Relaxed structures from a DFT study of Sb on Zn's site in ZnSe (F-43m)

They can include metastable forms and reference structures, such as a clean host or a free molecule. Learned potentials proposed many of the starting structures, and made any amorphous part.

A periodic cell (SbSe27Zn26, charge +3), relaxed in r2SCAN:
54
Lattice="-8.4998 0 8.4998 0 8.4998 8.4998 -8.4998 8.4998 0" pbc="T T T"
Zn -2.936 2.936 0.1
Zn -5.595 5.594 0.113
Zn -5.654 2.83 2.843
Zn -2.839 5.643 2.841
Zn -2.91 0.105 2.913
Zn -0.103 2.931 2.932
Zn -8.377 5.586 2.915
Zn -5.576 8.383 2.925
Se -4.247 4.232 4.253
Se -7.077 7.078 4.284
Se -9.901 9.902 4.274
Zn -5.583 0.107 5.583
Zn -8.397 2.933 5.566
Zn -0.115 5.591 5.592
Zn -2.928 8.386 5.57
Zn -2.842 2.831 5.661
Zn -5.656 5.642 5.664
Zn -11.319 5.709 5.681
Zn -8.498 8.499 5.704
Zn -5.702 11.325 5.696
Se -7.094 4.257 7.097
Se -9.914 7.082 7.088
Se -4.273 7.08 7.085
Se -12.73 9.901 7.099
Se -7.085 9.907 7.087
Se -9.911 12.714 7.089
Zn -5.568 2.931 8.401
Zn -2.903 5.594 8.391
Sb -8.505 0.05 8.493
Zn -8.499 5.708 8.499
Zn -11.299 8.499 8.502
Zn -5.701 8.5 8.498
Zn -8.499 11.3 8.5
Se -9.904 4.259 9.904
Se -12.721 7.077 9.919
Se -7.086 7.083 9.913
Se -9.913 9.907 9.913
Se -4.266 9.902 9.904
Se -7.082 12.712 9.915
Se -12.736 12.765 9.942
Se -9.924 15.538 9.945
Se -15.513 9.954 9.989
Zn -5.683 5.705 11.315
Zn -8.502 8.501 11.296
Zn -11.305 11.324 11.297
Se -9.916 7.08 12.723
Se -7.095 9.902 12.729
Se -12.752 9.953 12.748
Se -9.945 12.763 12.737
Se -12.748 15.571 12.748
Se -15.559 12.764 12.761
Se -9.99 9.969 15.505
Se -12.764 12.766 15.555
Se -15.563 15.542 15.566

A periodic cell (SbSe27Zn26, charge +1), relaxed in r2SCAN:
54
Lattice="-8.4998 0 8.4998 0 8.4998 8.4998 -8.4998 8.4998 0" pbc="T T T"
Zn -2.841 2.857 0.08
Sb -8.398 8.305 0.103
Zn -5.685 2.912 2.814
Zn -2.948 0.094 2.945
Zn -0.063 2.904 2.892
Zn -8.518 5.639 2.9
Zn -5.625 8.491 2.875
Se -4.252 4.283 4.247
Se -7.102 7.106 4.247
Se -9.927 9.942 4.279
Zn -5.555 0.096 5.556
Zn -8.418 2.857 5.658
Zn -2.825 2.899 5.673
Zn -11.311 5.664 5.689
Zn -5.666 5.705 5.65
Zn -8.505 8.525 5.684
Zn -2.831 8.452 5.668
Zn -5.655 11.322 5.685
Se -7.073 4.286 7.086
Se -9.914 7.093 7.086
Se -4.261 7.09 7.101
Se -12.718 9.943 7.073
Se -7.087 9.928 7.093
Se -9.903 12.795 7.097
Zn -5.605 2.906 8.435
Zn -14.096 5.636 8.484
Zn -2.906 5.625 8.496
Zn -8.496 5.704 8.502
Zn -11.316 8.524 8.495
Zn -5.683 8.517 8.506
Zn -8.502 11.353 8.498
Se -9.911 4.285 9.924
Se -12.751 7.105 9.899
Se -7.075 7.086 9.924
Se -9.906 9.929 9.914
Se -4.284 9.941 9.931
Se -7.106 12.812 9.894
Se -15.464 10.095 10.03
Se -12.755 12.721 9.951
Se -10.204 15.445 10.171
Zn -11.348 5.703 11.334
Zn -5.675 5.671 11.327
Zn -8.492 8.517 11.317
Zn -11.314 11.323 11.345
Se -9.897 7.09 12.739
Se -7.066 9.94 12.715
Se -15.551 12.721 12.746
Se -12.715 9.904 12.784
Se -9.911 12.703 12.799
Se -12.742 15.536 12.759
Zn -8.503 5.628 14.097
Se -15.325 15.446 15.302
Se -9.914 9.943 15.584
Se -12.7 12.701 15.586

A periodic cell (SbSe27Zn26, charge -1), relaxed in r2SCAN:
54
Lattice="-8.4998 0 8.4998 0 8.4998 8.4998 -8.4998 8.4998 0" pbc="T T T"
Zn -2.78 2.809 0.064
Zn -5.737 2.961 2.812
Zn -8.54 5.698 2.988
Zn -2.956 0.212 3.071
Se -4.263 4.302 4.235
Se -7.06 7.153 4.235
Se -9.855 10.019 4.27
Zn -2.842 2.874 5.648
Zn -5.626 0.138 5.659
Zn -11.305 5.656 5.685
Zn -5.7 5.708 5.658
Zn -8.488 8.546 5.666
Zn -8.459 2.761 5.811
Se -9.857 12.703 6.995
Se -7.055 4.271 7.103
Se -9.892 7.109 7.081
Se -4.3 7.134 7.054
Se -7.05 9.941 7.097
Se -12.728 9.986 7.091
Zn -2.525 5.981 8.254
Zn -14.108 5.684 8.437
Zn -8.473 5.701 8.499
Zn -11.322 8.545 8.476
Zn -5.665 8.527 8.533
Zn -8.493 11.355 8.486
Sb -8.895 16.073 8.529
Zn -14.116 11.42 8.61
Se -15.56 9.987 9.824
Se -12.63 12.824 9.816
Se -9.894 4.285 9.929
Se -12.752 7.117 9.885
Se -7.051 7.087 9.948
Se -9.896 9.936 9.913
Se -7.15 12.872 9.889
Se -4.294 9.977 9.975
Se -10.496 15.278 10.612
Zn -14.202 8.621 11.245
Zn -11.338 5.723 11.311
Zn -8.491 8.52 11.332
Zn -16.888 11.351 11.25
Zn -11.342 11.409 11.309
Zn -14.032 14.166 11.29
Se -9.901 7.09 12.745
Se -12.714 9.92 12.716
Se -7.084 9.967 12.738
Se -15.479 12.713 12.669
Se -9.883 12.625 12.892
Se -12.794 15.595 12.875
Zn -8.445 5.587 14.032
Zn -14.115 11.331 14.147
Zn -11.331 8.532 14.17
Se -15.379 15.447 15.292
Se -12.681 12.681 15.611
Se -9.886 9.794 15.706

A periodic cell (SbSe27Zn26, charge -1, atomic moments summing to 1 μB), relaxed in r2SCAN:
54
Lattice="-8.4998 0 8.4998 0 8.4998 8.4998 -8.4998 8.4998 0" pbc="T T T"
Zn -5.663 2.929 2.817
Zn -8.49 5.69 2.855
Zn -3.007 0.246 3.018
Se -4.226 4.313 4.248
Se -7.07 7.126 4.239
Se -9.886 10.005 4.277
Zn -5.614 0.183 5.63
Zn -11.32 5.683 5.637
Zn -8.517 2.828 5.735
Zn -2.795 2.931 5.683
Zn -5.655 5.728 5.67
Zn -8.495 8.533 5.659
Se -7.056 4.286 7.076
Se -9.906 7.106 7.069
Se -4.219 7.125 7.085
Se -7.061 9.941 7.077
Se -12.702 10.005 7.087
Se -9.873 12.81 7.081
Zn -11.236 2.83 8.446
Zn -14.084 5.675 8.432
Zn -5.715 2.829 8.534
Zn -8.475 5.7 8.488
Zn -2.841 5.697 8.511
Zn -11.322 8.541 8.482
Zn -5.642 8.532 8.505
Zn -8.477 11.371 8.49
Sb -8.717 15.897 8.76
Se -9.894 4.285 9.909
Se -12.734 7.114 9.895
Se -7.053 7.106 9.92
Se -15.607 9.894 9.854
Se -9.893 9.947 9.905
Se -4.263 10.007 9.9
Se -12.783 12.702 9.898
Se -7.057 12.8 9.888
Se -10.563 15.276 10.58
Zn -8.437 2.828 11.249
Zn -11.303 5.727 11.315
Zn -8.468 8.544 11.329
Zn -14.182 8.591 11.282
Zn -11.328 11.372 11.339
Zn -14.124 14.181 11.329
Se -9.877 7.114 12.745
Se -12.716 9.906 12.739
Se -7.072 10.001 12.72
Se -15.549 12.715 12.696
Se -9.882 12.7 12.803
Se -12.821 15.623 12.833
Zn -8.419 5.678 14.094
Zn -14.127 11.345 14.134
Zn -11.258 8.591 14.199
Se -15.311 15.517 15.325
Se -9.83 9.889 15.632
Se -12.684 12.711 15.56

A periodic cell (SbSe27Zn26, charge -3), relaxed in r2SCAN:
54
Lattice="-8.4998 0 8.4998 0 8.4998 8.4998 -8.4998 8.4998 0" pbc="T T T"
Zn -2.632 0.155 2.631
Zn -5.711 2.884 2.884
Se -4.285 4.308 4.282
Se -7.138 7.09 4.253
Se -9.946 9.973 4.29
Zn -2.888 2.886 5.706
Zn -5.723 5.719 5.713
Zn -8.551 8.51 5.673
Zn -5.686 11.361 5.688
Zn -6.237 0.486 6.235
Se -7.136 4.287 7.134
Se -9.988 7.105 7.106
Se -4.261 7.085 7.131
Se -7.117 9.901 7.116
Se -9.963 12.72 7.11
Se -12.781 10.043 7.177
Zn -11.432 8.521 8.533
Zn -5.677 8.508 8.547
Zn -8.554 11.349 8.543
Zn -2.849 11.336 8.486
Zn -8.556 5.714 8.55
Zn -14.265 11.352 8.64
Zn -11.308 14.171 8.59
Se -9.807 15.638 9.805
Se -12.804 7.095 9.949
Se -15.704 9.933 9.938
Se -4.295 9.971 9.947
Se -12.788 12.732 9.937
Se -9.959 4.28 9.963
Se -7.109 7.104 9.987
Se -9.959 9.903 9.954
Se -7.114 12.716 9.956
Zn -11.347 5.758 11.35
Zn -14.255 8.593 11.301
Zn -8.597 14.167 11.303
Zn -8.541 8.525 11.423
Zn -16.984 11.347 11.354
Zn -11.38 11.35 11.373
Zn -14.158 14.203 11.429
Se -12.249 15.428 12.251
Se -9.94 7.091 12.808
Se -12.784 9.898 12.79
Se -7.179 10.039 12.784
Se -15.636 12.718 12.764
Se -9.94 12.728 12.788
Zn -11.434 14.193 14.16
Se -14.199 15.303 14.216
Zn -11.297 8.589 14.255
Zn -8.643 11.348 14.263
Zn -16.841 14.327 14.295
Se -12.759 12.708 15.646
Se -9.929 9.922 15.71
Sb -16.202 15.887 16.21
Zn -14.295 14.314 16.864

A periodic cell (SbSe27Zn26, charge -2, atomic moments summing to 0.5 μB), relaxed in r2SCAN:
54
Lattice="-8.4998 0 8.4998 0 8.4998 8.4998 -8.4998 8.4998 0" pbc="T T T"
Zn -8.436 5.878 2.685
Zn -5.661 2.876 2.828
Zn -3.035 0.254 3.064
Se -4.232 4.287 4.242
Se -7.028 7.135 4.243
Se -9.871 10.001 4.265
Zn -8.484 8.517 5.639
Zn -5.738 0.129 5.749
Zn -8.549 2.833 5.715
Zn -2.82 2.874 5.668
Zn -5.662 5.708 5.671
Se -4.227 7.136 7.038
Se -9.868 12.714 7.033
Se -7.056 4.269 7.07
Se -9.905 7.095 7.05
Se -7.039 9.916 7.058
Se -12.731 9.97 7.093
Zn -11.222 2.824 8.429
Zn -2.591 5.943 8.398
Zn -8.464 5.698 8.47
Zn -11.326 8.523 8.476
Zn -5.622 8.514 8.499
Zn -8.461 11.335 8.469
Zn -14.189 11.349 8.576
Sb -8.89 15.793 8.942
Se -15.609 9.905 9.83
Se -12.722 12.751 9.816
Se -9.891 4.288 9.906
Se -12.746 7.093 9.889
Se -7.041 7.095 9.915
Se -9.889 9.923 9.896
Se -4.246 9.993 9.896
Se -7.033 12.719 9.885
Se -10.792 15.191 10.812
Zn -8.41 2.837 11.241
Zn -11.31 5.722 11.319
Zn -8.472 8.522 11.329
Zn -14.185 8.613 11.267
Zn -11.315 11.427 11.303
Zn -14.06 14.168 11.298
Se -12.69 9.93 12.705
Se -7.082 9.967 12.739
Se -15.522 12.723 12.687
Se -9.814 12.722 12.748
Se -9.876 7.091 12.756
Se -12.924 15.623 12.936
Zn -14.11 11.335 14.123
Zn -16.924 14.129 14.117
Zn -11.294 14.167 14.071
Zn -11.252 8.614 14.194
Se -12.67 12.714 15.544
Se -15.459 15.503 15.475
Se -9.806 9.883 15.639
Zn -14.105 14.124 16.938

A periodic cell (SbSe27Zn26, atomic moments summing to 0.5 μB), relaxed in r2SCAN:
54
Lattice="-8.4998 0 8.4998 0 8.4998 8.4998 -8.4998 8.4998 0" pbc="T T T"
Sb -8.057 7.898 0.428
Zn -5.697 2.921 2.797
Zn -0.074 2.906 2.834
Zn -2.967 0.133 2.897
Zn -8.534 5.643 2.907
Se -4.264 4.306 4.23
Se -7.106 7.123 4.243
Se -9.945 9.965 4.256
Zn -5.591 0.135 5.528
Zn -2.832 2.932 5.661
Zn -5.68 5.724 5.653
Zn -8.519 8.543 5.664
Se -7.1 4.292 7.053
Se -9.932 7.106 7.062
Se -4.263 7.122 7.074
Se -7.099 9.948 7.073
Se -12.735 9.968 7.051
Se -9.909 12.831 7.086
Zn -5.658 2.909 8.42
Zn -14.081 5.64 8.459
Zn -8.507 5.707 8.486
Zn -2.928 5.667 8.486
Zn -11.33 8.543 8.475
Zn -5.68 8.539 8.495
Zn -8.509 11.375 8.484
Se -9.939 4.293 9.894
Se -12.749 7.121 9.887
Se -7.089 7.106 9.905
Se -9.919 9.948 9.894
Se -4.289 9.984 9.896
Se -12.78 12.723 9.915
Se -7.11 12.818 9.882
Se -15.467 10.085 10.022
Se -10.251 15.42 10.208
Zn -11.34 5.724 11.315
Zn -5.688 5.678 11.306
Zn -8.499 8.539 11.314
Zn -11.339 11.344 11.339
Zn -14.119 8.53 11.373
Se -9.917 7.121 12.731
Se -7.097 9.984 12.705
Se -15.58 12.722 12.713
Se -12.768 15.577 12.725
Se -12.704 9.914 12.791
Se -9.925 12.696 12.8
Zn -8.506 5.667 14.069
Zn -11.341 14.177 14.148
Zn -11.262 8.564 14.23
Zn -14.154 11.345 14.154
Zn -8.538 11.301 14.222
Se -15.279 15.418 15.243
Se -12.689 12.697 15.566
Se -9.831 9.871 15.665
Zn -11.271 11.304 16.957

A periodic cell (SbSe27Zn26, charge +2, atomic moments summing to 0.7 μB), relaxed in r2SCAN:
54
Lattice="-8.4998 0 8.4998 0 8.4998 8.4998 -8.4998 8.4998 0" pbc="T T T"
Zn -2.909 2.912 0.08
Zn -5.608 5.608 0.068
Zn -5.66 2.841 2.838
Zn -2.845 5.658 2.844
Zn -2.907 0.073 2.909
Zn -0.08 2.911 2.911
Zn -8.43 5.608 2.893
Zn -5.607 8.426 2.895
Se -4.247 4.239 4.252
Se -7.083 7.079 4.269
Se -9.912 9.909 4.271
Zn -5.591 0.074 5.591
Zn -8.418 2.91 5.591
Zn -0.07 5.605 5.605
Zn -2.897 8.423 5.602
Zn -2.837 2.839 5.664
Zn -11.317 5.691 5.682
Zn -5.654 5.657 5.657
Zn -8.498 8.502 5.689
Zn -5.685 11.321 5.684
Se -7.083 4.267 7.087
Se -9.912 7.084 7.087
Se -4.264 7.08 7.087
Se -12.731 9.909 7.089
Se -7.085 9.911 7.087
Se -9.912 12.731 7.088
Zn -5.59 2.911 8.423
Zn -2.894 5.605 8.433
Sb -8.498 0.005 8.502
Zn -8.5 5.695 8.499
Zn -11.312 8.502 8.501
Zn -5.688 8.503 8.498
Zn -8.499 11.315 8.5
Se -9.914 4.267 9.915
Se -12.733 7.08 9.916
Se -7.085 7.085 9.913
Se -9.913 9.911 9.914
Se -4.266 9.909 9.914
Se -7.085 12.73 9.914
Se -12.746 12.751 9.941
Se -15.465 10.044 10.036
Se -10.045 15.467 10.045
Zn -5.683 5.691 11.316
Zn -8.501 8.502 11.31
Zn -11.315 11.321 11.314
Se -9.914 7.08 12.732
Se -7.085 9.909 12.73
Se -9.938 12.75 12.748
Se -12.749 9.934 12.75
Se -15.559 12.75 12.753
Se -12.749 15.557 12.75
Se -10.03 10.038 15.468
Se -15.456 15.468 15.453
Se -12.752 12.751 15.56

A periodic cell (SbSe27Zn26, charge -1), relaxed in r2SCAN:
54
Lattice="-8.4998 0 8.4998 0 8.4998 8.4998 -8.4998 8.4998 0" pbc="T T T"
Zn -5.982 5.998 0.275
Zn -2.849 0.12 2.835
Zn -5.637 2.858 2.848
Zn -8.53 5.576 2.953
Se -7.081 7.084 4.245
Se -4.223 4.296 4.261
Se -9.895 9.961 4.254
Zn -5.543 0.176 5.442
Zn -2.754 2.951 5.678
Zn -5.647 5.725 5.683
Zn -8.49 8.517 5.659
Se -9.929 7.086 7.048
Se -12.695 9.964 7.025
Se -7.094 4.286 7.06
Se -4.23 7.121 7.11
Se -7.084 9.935 7.077
Se -9.834 12.859 7.097
Zn -5.691 2.832 8.421
Zn -8.506 5.71 8.495
Zn -2.878 5.68 8.544
Zn -11.317 8.525 8.464
Zn -5.661 8.549 8.517
Zn -8.496 11.348 8.503
Sb -8.073 16.145 8.527
Se -15.558 9.851 9.842
Se -9.936 4.279 9.887
Se -12.674 7.132 9.946
Se -7.088 7.113 9.921
Se -9.934 9.939 9.905
Se -4.237 9.978 9.903
Se -12.793 12.692 9.882
Se -7.121 12.687 9.997
Se -10.109 15.42 10.201
Zn -8.535 2.798 11.205
Zn -11.285 5.711 11.344
Zn -5.676 5.665 11.311
Zn -14.135 8.528 11.341
Zn -8.5 8.549 11.336
Zn -11.37 11.336 11.35
Se -15.588 12.636 12.615
Se -12.692 15.584 12.636
Se -7.124 10.011 12.739
Se -9.931 7.158 12.769
Se -12.767 9.924 12.786
Se -9.994 12.711 12.821
Zn -8.46 5.676 13.983
Zn -8.601 11.343 14.244
Zn -14.136 11.419 14.195
Zn -11.446 14.153 14.208
Zn -11.285 8.637 14.256
Se -15.036 15.266 14.911
Se -9.935 9.997 15.673
Se -12.871 12.845 15.689
Zn -11.377 11.433 16.879

A periodic cell (SbSe27Zn26, charge -1), relaxed in r2SCAN:
54
Lattice="-8.4998 0 8.4998 0 8.4998 8.4998 -8.4998 8.4998 0" pbc="T T T"
Zn -5.728 2.963 2.778
Zn -8.568 5.684 2.915
Zn -2.942 0.193 2.966
Se -4.271 4.293 4.231
Se -7.106 7.121 4.224
Se -9.89 9.988 4.258
Zn -5.541 0.186 5.572
Zn -2.854 2.852 5.646
Zn -5.713 5.705 5.646
Zn -0.072 5.71 5.676
Zn -8.517 8.529 5.661
Zn -8.472 2.775 5.758
Se -7.076 4.264 7.091
Se -9.918 7.093 7.082
Se -4.294 7.101 7.063
Se -7.079 9.928 7.083
Se -12.739 9.987 7.109
Se -9.938 12.691 7.059
Sb -8.781 15.982 8.25
Zn -14.083 5.68 8.428
Zn -2.807 5.731 8.419
Zn -11.243 2.776 8.532
Zn -8.499 5.685 8.5
Zn -11.338 8.527 8.484
Zn -5.684 8.511 8.508
Zn -8.514 11.331 8.486
Zn -14.214 11.356 8.602
Se -15.651 9.929 9.838
Se -9.907 4.265 9.926
Se -12.773 7.116 9.893
Se -7.065 7.074 9.937
Se -9.917 9.927 9.921
Se -4.304 9.975 9.924
Se -12.75 12.745 9.898
Se -7.147 12.862 9.852
Se -10.391 15.368 10.366
Zn -14.247 8.602 11.248
Zn -11.354 5.704 11.291
Zn -8.493 8.51 11.319
Zn -16.896 11.351 11.277
Zn -11.365 11.353 11.341
Zn -14.129 14.153 11.364
Se -9.934 7.097 12.71
Se -12.762 9.893 12.736
Se -7.076 9.97 12.702
Se -15.591 12.737 12.74
Se -9.902 12.644 12.839
Se -12.722 15.596 12.786
Zn -14.154 11.351 14.137
Zn -11.327 8.512 14.172
Zn -11.321 14.142 14.177
Se -15.164 15.378 15.129
Se -12.659 12.644 15.598
Se -9.848 9.779 15.655

A periodic cell (SbSe27Zn26, charge -2, atomic moments summing to 0.5 μB), relaxed in r2SCAN:
54
Lattice="-8.4998 0 8.4998 0 8.4998 8.4998 -8.4998 8.4998 0" pbc="T T T"
Zn -5.798 5.835 0.076
Zn -2.792 0.127 2.772
Se -7.154 7.092 4.239
Se -4.297 4.282 4.269
Se -9.939 9.979 4.26
Zn -5.467 0.251 5.476
Zn -2.871 2.869 5.686
Zn -5.73 5.72 5.681
Zn -8.565 8.519 5.664
Zn -0.127 5.972 5.96
Se -7.139 4.278 7.103
Se -9.98 7.089 7.095
Se -4.284 7.093 7.112
Se -7.139 9.917 7.1
Se -12.771 10.002 7.142
Se -10.007 12.71 7.135
Sb -8.064 15.8 8.145
Zn -8.562 5.69 8.541
Zn -11.393 8.51 8.52
Zn -5.706 8.519 8.524
Zn -8.568 11.326 8.533
Zn -5.807 2.834 8.591
Zn -11.427 14.13 8.566
Se -15.714 9.914 9.895
Se -4.285 9.961 9.912
Se -9.952 4.252 9.956
Se -12.784 7.127 9.989
Se -7.117 7.09 9.959
Se -9.976 9.91 9.966
Se -12.851 12.721 9.965
Se -7.151 12.712 9.963
Se -10.073 15.508 10.031
Zn -14.279 8.612 11.307
Zn -16.933 11.369 11.336
Zn -5.709 11.363 11.338
Zn -11.345 5.701 11.353
Zn -8.532 8.512 11.38
Zn -11.421 11.333 11.385
Zn -8.608 14.134 11.374
Zn -14.234 14.158 11.438
Se -12.611 15.616 12.589
Se -9.98 7.128 12.788
Se -12.825 9.912 12.806
Se -7.137 9.987 12.764
Se -9.984 12.708 12.817
Se -15.71 12.775 12.818
Zn -14.217 11.419 14.184
Zn -11.459 14.157 14.206
Zn -11.329 8.613 14.25
Zn -8.62 11.313 14.276
Se -14.682 15.191 14.761
Se -9.869 9.85 15.706
Se -12.765 12.698 15.693
Zn -11.285 11.306 16.954

A periodic cell (SbSe64Zn63, charge +3), relaxed in r2SCAN:
128
Lattice="-11.333 0 11.333 0 11.333 11.333 -11.333 11.333 0" pbc="T T T"
Zn -5.672 5.673 0.02
Zn -2.947 2.949 0.112
Zn -8.4 8.401 0.12
Zn -2.938 0.118 2.94
Zn -5.691 2.855 2.855
Zn -0.113 2.947 2.947
Zn -8.474 5.638 2.858
Zn -2.856 5.691 2.856
Zn -11.211 8.399 2.936
Zn -5.64 8.474 2.858
Zn -8.392 11.218 2.942
Se -4.25 4.247 4.252
Se -7.079 7.075 4.254
Se -9.91 9.913 4.291
Se -12.745 12.749 4.287
Zn -8.477 2.856 5.64
Zn -2.858 8.474 5.64
Zn -5.666 0.021 5.666
Zn -2.855 2.855 5.695
Zn -11.311 5.672 5.663
Zn -5.665 5.662 5.668
Zn -0.021 5.672 5.671
Zn -14.16 8.511 5.689
Zn -8.473 8.473 5.696
Zn -11.331 11.334 5.72
Zn -5.667 11.311 5.666
Zn -8.507 14.165 5.697
Se -7.08 4.247 7.083
Se -9.92 7.083 7.088
Se -4.251 7.076 7.082
Se -12.75 9.914 7.096
Se -7.084 9.919 7.088
Se -15.579 12.743 7.088
Se -9.914 12.75 7.097
Se -12.743 15.579 7.087
Zn -8.393 0.119 8.394
Zn -11.221 2.948 8.386
Zn -0.12 8.4 8.398
Zn -2.943 11.22 8.39
Zn -5.639 2.855 8.479
Zn -2.856 5.639 8.478
Zn -14.163 5.701 8.503
Zn -8.476 5.69 8.479
Zn -16.978 8.511 8.505
Zn -11.324 8.509 8.507
Zn -5.691 8.474 8.477
Zn -14.158 11.342 8.509
Zn -8.507 11.326 8.508
Zn -11.341 14.161 8.51
Zn -5.698 14.166 8.505
Zn -8.508 16.981 8.508
Se -9.918 4.282 9.919
Se -12.751 7.095 9.916
Se -7.086 7.083 9.922
Se -15.572 9.915 9.916
Se -9.919 9.918 9.92
Se -4.286 9.916 9.913
Se -18.381 12.749 9.921
Se -12.746 12.746 9.921
Se -7.095 12.75 9.915
Se -15.579 15.578 9.924
Se -9.914 15.572 9.916
Se -12.75 18.376 9.916
Zn -8.387 2.947 11.222
Zn -2.934 8.399 11.216
Sb -11.334 0.017 11.331
Zn -11.333 5.721 11.333
Zn -5.662 5.672 11.314
Zn -14.16 8.51 11.342
Zn -8.506 8.51 11.325
Zn -16.948 11.334 11.335
Zn -11.333 11.335 11.333
Zn -5.717 11.334 11.332
Zn -14.157 14.16 11.326
Zn -8.508 14.161 11.341
Zn -11.333 16.95 11.334
Se -12.748 4.282 12.748
Se -15.579 7.083 12.746
Se -12.747 9.918 12.747
Se -9.919 12.746 12.747
Se -4.283 12.749 12.747
Se -7.084 15.578 12.745
Se -9.915 7.095 12.752
Se -18.377 9.914 12.756
Se -7.093 9.915 12.751
Se -21.181 12.808 12.821
Se -15.57 12.75 12.753
Se -18.405 15.594 12.769
Se -12.751 15.572 12.752
Se -15.582 18.416 12.764
Se -9.913 18.375 12.753
Se -12.796 21.193 12.8
Zn -8.504 5.699 14.162
Zn -11.341 8.51 14.159
Zn -5.688 8.51 14.161
Zn -14.159 11.326 14.158
Zn -8.507 11.343 14.158
Zn -16.97 14.165 14.16
Zn -11.325 14.161 14.157
Zn -14.159 16.981 14.159
Se -12.745 7.083 15.58
Se -15.58 9.919 15.581
Se -9.915 9.915 15.572
Se -7.085 12.744 15.58
Se -18.41 12.769 15.59
Se -12.752 12.751 15.57
Se -21.23 15.594 15.594
Se -15.584 15.59 15.583
Se -9.921 15.578 15.581
Se -18.414 18.42 15.585
Se -12.762 18.417 15.584
Se -15.585 21.237 15.587
Zn -11.334 11.335 16.947
Zn -8.506 8.511 16.977
Zn -14.161 14.166 16.968
Zn -17 17.007 16.999
Se -12.754 9.916 18.378
Se -9.919 12.749 18.381
Se -15.591 12.77 18.408
Se -18.416 15.59 18.416
Se -12.769 15.595 18.405
Se -21.236 18.417 18.416
Se -15.585 18.421 18.414
Se -18.412 21.238 18.413
Se -12.82 12.813 21.178
Se -15.595 15.595 21.229
Se -18.417 18.418 21.236
Se -21.2 21.192 21.203

A periodic cell (SbSe64Zn63, charge +1), relaxed in r2SCAN:
128
Lattice="-11.333 0 11.333 0 11.333 11.333 -11.333 11.333 0" pbc="T T T"
Zn -5.649 5.644 0.015
Zn -8.424 8.429 0.007
Zn -2.88 2.872 0.07
Sb -11.281 11.226 0.055
Zn -5.685 2.849 2.845
Zn -8.502 5.679 2.832
Zn -2.844 5.682 2.844
Zn -2.933 0.04 2.937
Zn -0.046 2.905 2.916
Zn -11.329 8.429 2.911
Zn -8.443 11.305 2.892
Se -7.087 7.09 4.248
Se -4.252 4.253 4.252
Se -9.928 9.917 4.251
Se -12.757 12.748 4.268
Zn -8.489 2.849 5.65
Zn -5.665 0.004 5.67
Zn -2.843 2.847 5.681
Zn -11.319 5.644 5.686
Zn -5.668 5.677 5.666
Zn -0.009 5.657 5.666
Zn -14.163 8.482 5.693
Zn -8.503 8.5 5.668
Zn -2.836 8.493 5.658
Zn -11.337 11.331 5.686
Zn -5.654 11.308 5.681
Zn -8.494 14.151 5.687
Se -7.082 4.253 7.082
Se -9.918 7.083 7.085
Se -4.248 7.086 7.087
Se -12.75 9.908 7.091
Se -7.089 9.91 7.089
Se -15.581 12.747 7.086
Se -9.919 12.742 7.093
Se -12.75 15.581 7.091
Zn -8.398 0.041 8.401
Zn -0.021 8.416 8.419
Zn -5.652 2.846 8.491
Zn -11.265 2.873 8.454
Zn -14.152 5.653 8.516
Zn -8.49 5.682 8.49
Zn -2.835 5.668 8.5
Zn -16.976 8.482 8.505
Zn -11.331 8.498 8.507
Zn -5.677 8.493 8.498
Zn -14.164 11.334 8.503
Zn -8.504 11.328 8.508
Zn -2.87 11.274 8.465
Zn -5.664 14.144 8.514
Zn -11.337 14.164 8.507
Zn -8.492 16.969 8.503
Se -9.906 4.261 9.919
Se -12.746 7.076 9.922
Se -7.082 7.08 9.922
Se -15.577 9.908 9.917
Se -9.916 9.908 9.923
Se -4.26 9.905 9.929
Se -18.399 12.748 9.91
Se -12.747 12.742 9.92
Se -7.087 12.74 9.927
Se -15.576 15.581 9.917
Se -9.918 15.576 9.923
Se -12.746 18.417 9.922
Zn -8.418 2.906 11.287
Zn -11.329 5.679 11.338
Zn -5.669 5.656 11.325
Zn -2.916 8.415 11.314
Zn -14.161 8.498 11.336
Zn -8.501 8.496 11.336
Zn -16.981 11.33 11.33
Zn -11.331 11.328 11.336
Zn -5.686 11.326 11.342
Zn -14.161 14.163 11.331
Zn -8.504 14.162 11.341
Zn -11.332 16.992 11.336
Se -15.582 7.083 12.749
Se -18.417 9.916 12.74
Se -15.575 12.742 12.749
Se -12.744 15.576 12.749
Se -9.924 18.429 12.744
Se -12.747 4.26 12.761
Se -9.912 7.075 12.756
Se -12.744 9.908 12.751
Se -7.084 9.903 12.759
Se -9.915 12.741 12.753
Se -4.27 12.743 12.766
Se -18.388 15.589 12.77
Se -7.091 15.584 12.753
Se -15.61 18.368 12.774
Se -21.104 12.929 12.895
Se -12.988 21.067 12.965
Zn -16.998 8.5 14.165
Zn -11.331 8.496 14.167
Zn -14.159 11.327 14.163
Zn -8.499 11.33 14.168
Zn -16.981 14.151 14.174
Zn -11.327 14.162 14.164
Zn -19.832 16.999 14.169
Zn -14.164 16.969 14.175
Zn -17.01 19.818 14.173
Se -12.745 7.08 15.585
Se -15.578 9.91 15.579
Se -9.908 9.903 15.584
Se -18.389 12.742 15.612
Se -12.741 12.739 15.581
Se -7.082 12.745 15.585
Se -21.231 15.589 15.613
Se -15.574 15.557 15.599
Se -9.914 15.584 15.576
Se -18.409 18.391 15.591
Se -12.761 18.366 15.625
Se -15.61 21.215 15.623
Zn -11.325 11.326 16.982
Zn -14.154 14.143 17.003
Zn -16.993 16.979 17.008
Zn -19.828 19.818 16.991
Se -12.739 9.905 18.408
Se -15.578 12.733 18.423
Se -9.902 12.744 18.397
Se -18.402 15.557 18.427
Se -12.745 15.565 18.423
Se -21.227 18.369 18.391
Se -15.572 18.384 18.429
Se -18.378 21.215 18.391
Se -21.036 21.069 21.015
Se -12.821 12.833 21.179
Se -18.377 18.366 21.24
Se -15.577 15.565 21.256
